Ti3MoNi2 (P4/mmm)

Ti3MoNi2 was derived from Ti3MoCu2 (P4/mmm) by replacing Cu by Ni.

r2SCAN: meta-GGA DFT (our DFT code), gave the structure
PBEsol: plane-wave DFT (our DFT code), relaxed for itself

Computing times, on virtual CPUs of a shared AMD EPYC server
Method | k-points | One run
r2SCAN (our DFT code) | 12×12×4 | 29 s on 1 CPU
PBEsol (our DFT code) | 12×12×4 | 28 s on 1 CPU
r2SCAN+rVV10 (our DFT code) | 12×12×4 | 23 s on 1 CPU
HSE06 (our DFT code) | 10×10×3 | 29 s on 4 CPUs
One run is the wall time to compute the 6-atom cell from scratch, at fixed geometry with those k-points, plus any analysis of its bands, orbitals and charges, which differs between methods.

The properties listed below are for a state with no moment on Ni. The plasma energy is the unscreened one, from the bands' slopes on the Fermi surface, which was sampled on a fine grid of its own, and not on the k-mesh. It is not the plasmon's energy, which is shifted by transitions between bands. Among metals that have been measured, Drude fits to optical data mostly come within 10% of such values for simple and noble metals. They are up to about 40% lower for transition metals and their compounds, and lower still for strongly correlated ones. The mean over directions is a root mean square. The product ρλ of resistivity and mean free path follows from the Fermi surface alone, which was sampled on a fine grid of its own, and not on the k-mesh. It assumes one mean free path λ for all electrons, and gives neither ρ nor λ by itself. The smaller it is, the less resistivity a thin film's or wire's surfaces add. As a guide to real films it is rough: among metals that have been measured, fits to resistivity against thickness match it for some, and are larger for most, at times tenfold. The mean over directions is a harmonic one, and can be far from the value in any one direction: here the values in the basal plane and along c differ by a factor of up to 1.8.

Property | r2SCAN | PBEsol
Formation energy (eV/atom) | −0.285 | −0.308
Volume per atom (Å³) | 14.17 | 13.86
Drude plasma energy (mean over directions), in eV | 4.39 | 4.34
Resistivity times mean free path, ρλ (mean over directions), in 10⁻¹⁶ Ω m² | 8.65 | 8.35

It has no band gap in r2SCAN, and the states at the Fermi level are mainly Ti d and Ni d. It has none in HSE06 either.

At 0 K, PBEsol finds an imaginary vibration in a supercell of 192 atoms, which may only come from too few k-points, though PBEsol in the program VASP finds no imaginary vibration at the zone centre.

The crystal is tetragonal (P4/mmm). Its primitive cell in POSCAR format:
Ti3MoNi2
1.0
3.1084 0 0
0 3.1084 0
0 0 8.7995
Ti Ni Mo
3 2 1
Direct
0 0 0
0 0 0.3297
0 0 0.6703
0.5 0.5 0.1534
0.5 0.5 0.8466
0.5 0.5 0.5